Relaxed structures: Sr2GaTaO6

In Sr2GaTaO6, every Ga atom was replaced by Al or In. Each began in the structure of Sr2GaTaO6, and the atoms and the lattice relaxed within its symmetry.

Sr2GaTaO6 (C2/m), relaxed in PBEsol (our DFT code):
{"group": "C2/m", "cell": {"a": 9.624, "b": 5.558, "c": 5.585, "beta": 125.45}, "sites": [["Ga", "2a", 0, 0, 0], ["O", "4i", 0.2499, 0.5, 0.7018], ["O", "8j", 0.025, 0.25, 0.7746], ["Sr", "4i", 0.2495, 0.5, 0.2471], ["Ta", "2d", 0, 0.5, 0.5]]}

Sr2GaTaO6 (C2/m), relaxed in AM05 (VASP):
{"group": "C2/m", "cell": {"a": 9.65, "b": 5.573, "c": 5.596, "beta": 125.42}, "sites": [["Ga", "2a", 0, 0, 0], ["O", "4i", 0.2498, 0.5, 0.7048], ["O", "8j", 0.0233, 0.2501, 0.7728], ["Sr", "4i", 0.2496, 0.5, 0.2475], ["Ta", "2d", 0, 0.5, 0.5]]}

Sr2GaTaO6 (C2/m), relaxed in r2SCAN (VASP):
{"group": "C2/m", "cell": {"a": 9.671, "b": 5.585, "c": 5.603, "beta": 125.39}, "sites": [["Ga", "2a", 0, 0, 0], ["O", "4i", 0.25, 0.5, 0.7114], ["O", "8j", 0.0198, 0.25, 0.7695], ["Sr", "4i", 0.2497, 0.5, 0.2485], ["Ta", "2d", 0, 0.5, 0.5]]}

Sr2GaTaO6 (C2/m), relaxed in OFR2 (VASP):
{"group": "C2/m", "cell": {"a": 9.64, "b": 5.567, "c": 5.593, "beta": 125.43}, "sites": [["Ga", "2a", 0, 0, 0], ["O", "4i", 0.2498, 0, 0.2953], ["O", "8j", 0.0236, 0.2497, 0.7735], ["Sr", "4i", 0.2495, 0.5, 0.2474], ["Ta", "2d", 0, 0.5, 0.5]]}

Sr2GaTaO6 (C2/m), relaxed in HSE06 (our DFT code):
{"group": "C2/m", "cell": {"a": 9.645, "b": 5.571, "c": 5.587, "beta": 125.39}, "sites": [["Ga", "2a", 0, 0, 0], ["O", "4i", 0.2495, 0.5, 0.7098], ["O", "8j", 0.0204, 0.2504, 0.7698], ["Sr", "4i", 0.2497, 0.5, 0.2482], ["Ta", "2d", 0, 0.5, 0.5]]}

Sr2AlTaO6 (C2/m), relaxed in PBEsol (Quantum ESPRESSO):
{"group": "C2/m", "cell": {"a": 9.496, "b": 5.483, "c": 5.487, "beta": 125.29}, "sites": [["Al", "2a", 0, 0, 0], ["O", "4i", 0.2458, 0, 0.2638], ["O", "8j", 0.0091, 0.2458, 0.7633], ["Sr", "4i", 0.2499, 0.5, 0.2498], ["Ta", "2d", 0, 0.5, 0.5]]}

Sr2AlTaO6 (C2/m), relaxed in AM05 (VASP):
{"group": "C2/m", "cell": {"a": 9.536, "b": 5.506, "c": 5.507, "beta": 125.27}, "sites": [["Al", "2a", 0, 0, 0], ["O", "4i", 0.2457, 0, 0.2367], ["O", "8j", 0.0045, 0.2457, 0.2502], ["Sr", "4i", 0.25, 0.5, 0.25], ["Ta", "2d", 0, 0.5, 0.5]]}

Sr2AlTaO6 (C2/m), relaxed in r2SCAN (VASP):
{"group": "C2/m", "cell": {"a": 9.547, "b": 5.512, "c": 5.512, "beta": 125.26}, "sites": [["Al", "2a", 0, 0, 0], ["O", "4i", 0.2454, 0, 0.246], ["O", "8j", 0.0003, 0.2454, 0.7549], ["Sr", "4i", 0.25, 0.5, 0.25], ["Ta", "2d", 0, 0.5, 0.5]]}

Sr2AlTaO6 (C2/m), relaxed in OFR2 (VASP):
{"group": "C2/m", "cell": {"a": 9.529, "b": 5.502, "c": 5.503, "beta": 125.27}, "sites": [["Al", "2a", 0, 0, 0], ["O", "4i", 0.2453, 0, 0.2345], ["O", "8j", 0.0055, 0.2453, 0.2508], ["Sr", "4i", 0.25, 0.5, 0.25], ["Ta", "2d", 0, 0.5, 0.5]]}

Sr2AlTaO6 (C2/m), relaxed in HSE06 (our DFT code):
{"group": "C2/m", "cell": {"a": 9.526, "b": 5.5, "c": 5.5, "beta": 125.27}, "sites": [["Al", "2a", 0, 0, 0], ["O", "4i", 0.246, 0, 0.2474], ["O", "8j", 0.0007, 0.246, 0.7547], ["Sr", "4i", 0.25, 0.5, 0.25], ["Ta", "2d", 0, 0.5, 0.5]]}

Sr2InTaO6 (C2/m), relaxed in PBEsol (our DFT code):
{"group": "C2/m", "cell": {"a": 9.885, "b": 5.728, "c": 5.767, "beta": 125.34}, "sites": [["In", "2a", 0, 0, 0], ["O", "4i", 0.2386, 0.5, 0.82], ["O", "8j", 0.0449, 0.2582, 0.3065], ["Sr", "4i", 0.2495, 0, 0.7392], ["Ta", "2d", 0, 0.5, 0.5]]}

Sr2InTaO6 (C2/m), relaxed in AM05 (VASP):
{"group": "C2/m", "cell": {"a": 9.915, "b": 5.746, "c": 5.781, "beta": 125.32}, "sites": [["In", "2a", 0, 0, 0], ["O", "4i", 0.2386, 0.5, 0.8179], ["O", "8j", 0.0437, 0.2585, 0.3053], ["Sr", "4i", 0.2495, 0, 0.7394], ["Ta", "2d", 0, 0.5, 0.5]]}

Sr2InTaO6 (C2/m), relaxed in OFR2 (VASP):
{"group": "C2/m", "cell": {"a": 9.909, "b": 5.737, "c": 5.783, "beta": 125.39}, "sites": [["In", "2a", 0, 0, 0], ["O", "4i", 0.239, 0.5, 0.8187], ["O", "8j", 0.0438, 0.2581, 0.3052], ["Sr", "4i", 0.2496, 0, 0.7401], ["Ta", "2d", 0, 0.5, 0.5]]}

Sr2InTaO6 (C2/m), relaxed in HSE06 (our DFT code):
{"group": "C2/m", "cell": {"a": 9.911, "b": 5.744, "c": 5.771, "beta": 125.33}, "sites": [["In", "2a", 0, 0, 0], ["O", "4i", 0.2387, 0.5, 0.8152], ["O", "8j", 0.0417, 0.2587, 0.3032], ["Sr", "4i", 0.2495, 0, 0.7405], ["Ta", "2d", 0, 0.5, 0.5]]}

Sr2InTaO6 (C2/m), held on the lattice of Sr2GaTaO6, relaxed in PBEsol (our DFT code):
{"group": "C2/m", "cell": {"a": 9.624, "b": 5.558, "c": 5.585, "beta": 125.45}, "sites": [["In", "2a", 0, 0, 0], ["O", "4i", 0.2406, 0.5, 0.6534], ["O", "8j", 0.0484, 0.2568, 0.7888], ["Sr", "4i", 0.2493, 0.5, 0.2391], ["Ta", "2d", 0, 0.5, 0.5]]}

Sr2InTaO6 (C2/m), held on the lattice of Sr2GaTaO6, relaxed in AM05 (VASP):
{"group": "C2/m", "cell": {"a": 9.65, "b": 5.573, "c": 5.596, "beta": 125.42}, "sites": [["In", "2a", 0, 0, 0], ["O", "4i", 0.2405, 0.5, 0.6552], ["O", "8j", 0.0472, 0.2569, 0.7877], ["Sr", "4i", 0.2494, 0.5, 0.2394], ["Ta", "2d", 0, 0.5, 0.5]]}

Sr2InTaO6 (C2/m), held on the lattice of Sr2GaTaO6, relaxed in r2SCAN (VASP):
{"group": "C2/m", "cell": {"a": 9.671, "b": 5.585, "c": 5.603, "beta": 125.39}, "sites": [["In", "2a", 0, 0, 0], ["O", "4i", 0.2408, 0.5, 0.6589], ["O", "8j", 0.0451, 0.2568, 0.7859], ["Sr", "4i", 0.2496, 0.5, 0.2407], ["Ta", "2d", 0, 0.5, 0.5]]}

Sr2InTaO6 (C2/m), held on the lattice of Sr2GaTaO6, relaxed in OFR2 (VASP):
{"group": "C2/m", "cell": {"a": 9.641, "b": 5.567, "c": 5.593, "beta": 125.43}, "sites": [["In", "2a", 0, 0, 0], ["O", "4i", 0.2409, 0.5, 0.6555], ["O", "8j", 0.0473, 0.2565, 0.7881], ["Sr", "4i", 0.2494, 0.5, 0.2398], ["Ta", "2d", 0, 0.5, 0.5]]}

Sr2InTaO6 (C2/m), held on the lattice of Sr2GaTaO6, relaxed in HSE06 (our DFT code):
{"group": "C2/m", "cell": {"a": 9.645, "b": 5.571, "c": 5.587, "beta": 125.39}, "sites": [["In", "2a", 0, 0, 0], ["O", "4i", 0.2405, 0.5, 0.6574], ["O", "8j", 0.0456, 0.2571, 0.7861], ["Sr", "4i", 0.2496, 0.5, 0.2403], ["Ta", "2d", 0, 0.5, 0.5]]}
